Relaxed structures: W2MoS6

A uniaxial stress strained a sheet of W2MoS6 along a shortest lattice vector. Positive strain is tensile. The atoms and the rest of the lattice relaxed, so that the only stress is the imposed one.

A sheet of W2MoS6, +1.2% uniaxial strain along a shortest lattice vector, relaxed in PBEsol (GPAW):
9
Lattice="-1.5909 -8.1485 0 3.1819 0 0 0 0 16.1418" pbc="T T F"
S 1.591 -6.342 6.509
S 0 -3.621 6.511
S 1.591 -0.906 6.512
W 0 -7.247 8.07
W 1.591 -4.523 8.07
Mo 0 -1.803 8.07
S 1.591 -6.342 9.632
S 0 -3.621 9.63
S 1.591 -0.906 9.629

A sheet of W2MoS6, +2.4% uniaxial strain along a shortest lattice vector, relaxed in PBEsol (GPAW):
9
Lattice="-1.6098 -8.1263 0 3.2196 0 0 0 0 16.1418" pbc="T T F"
S 1.61 -6.326 6.514
S 0 -3.613 6.517
S 1.61 -0.905 6.517
W 0 -7.224 8.07
W 1.61 -4.506 8.07
Mo 0 -1.795 8.07
S 1.61 -6.326 9.627
S 0 -3.613 9.624
S 1.61 -0.905 9.624

A sheet of W2MoS6, +4.8% uniaxial strain along a shortest lattice vector, relaxed in PBEsol (GPAW):
9
Lattice="-1.6475 -8.0782 0 3.2951 0 0 0 0 16.1418" pbc="T T F"
S 1.648 -6.292 6.526
S 0 -3.596 6.527
S 1.648 -0.903 6.527
W 0 -7.174 8.07
W 1.648 -4.472 8.07
Mo 0 -1.778 8.07
S 1.648 -6.292 9.615
S 0 -3.596 9.614
S 1.648 -0.903 9.614

A sheet of W2MoS6, +4.8% uniaxial strain along a shortest lattice vector, other dimensions held, relaxed in PBEsol (GPAW):
9
Lattice="-1.6475 -8.1698 0 3.2951 0 0 0 0 16.1418" pbc="T T F"
S 1.648 -6.362 6.531
S 0 -3.636 6.533
S 1.648 -0.911 6.533
W 0 -7.259 8.07
W 1.648 -4.526 8.07
Mo 0 -1.8 8.07
S 1.648 -6.362 9.61
S 0 -3.636 9.608
S 1.648 -0.911 9.608
